Crystal record: BaPbZr2O6 (Cmmm)

BaPbZr2O6 was derived from BaSrZr2O6 (Cm; itself made from BaTiO3 by substitution) by replacing Sr by Pb, then relaxing it anew from a structure of space group Cmmm.

Structure relaxed by LDA in the program Quantum ESPRESSO. Also run on that structure: G0W0@PBE (VASP) and r2SCAN (VASP). Relaxed separately: the machine-learned potential MACE-MPA-0.

Computing times, on virtual CPUs of a shared server
Method | k-points | One run
LDA (Quantum ESPRESSO) | 4×4×6 | 84 s on 4 CPUs
r2SCAN (VASP) | 4×4×6 | not given
HSE06@PBE (GPAW) | 2×2×3 | not given
G0W0@PBE (VASP) | 2×2×3 | not given
MACE-MPA-0 | n/a | 1.1 s on 1 CPU
One run is the wall time to compute the 10-atom cell from scratch, at fixed geometry with those k-points, plus any analysis of its bands, orbitals and charges, which differs between methods.

A machine-learned potential finds that this structure, once disturbed, distorts and gains at least 19 meV per atom. The G0W0@PBE gap is rough, as its k-mesh is coarse. Spin-orbit coupling is left out of the properties listed below, though the crystal holds Pb.

Property | Method and value
Band gap (eV) | LDA gives 3.07, G0W0@PBE gives 4.05, r2SCAN gives 3.62
Formation energy (eV/atom) | LDA gives −3.224, MACE-MPA-0 gives −2.971
Volume per atom (Å³) | LDA gives 14.00, MACE-MPA-0 gives 15.07
Bulk modulus (GPa) | MACE-MPA-0 gives 148
Harmonic-mean electron mass (m_e) | LDA gives 0.583, r2SCAN gives 0.605
Harmonic-mean hole mass (m_e) | LDA gives 0.54, r2SCAN gives 0.56

In LDA the gap is indirect; the valence edge is mainly O p; the conduction edge is mainly Zr d.

A sample of this composition has been made, with a cell that fits Pm-3m (Pokharel et al., 2018).

At 0 K, LDA finds it unstable, with imaginary vibration at the zone centre (down to 106i cm⁻¹). In LDA another structure, of space group Amm2, lies 9 meV/atom lower.

The crystal is orthorhombic, Cmmm (No. 65), with a = 8.138 Å, b = 8.258 Å, c = 4.165 Å. Its sites are O 4f (1/4, 1/4, 1/2), 4g (0.290, 0, 0), 4i (0, 0.210, 0); Pb 2c (0, 1/2, 1/2); Zr 4e (1/4, 1/4, 0); Ba 2d (0, 0, 1/2).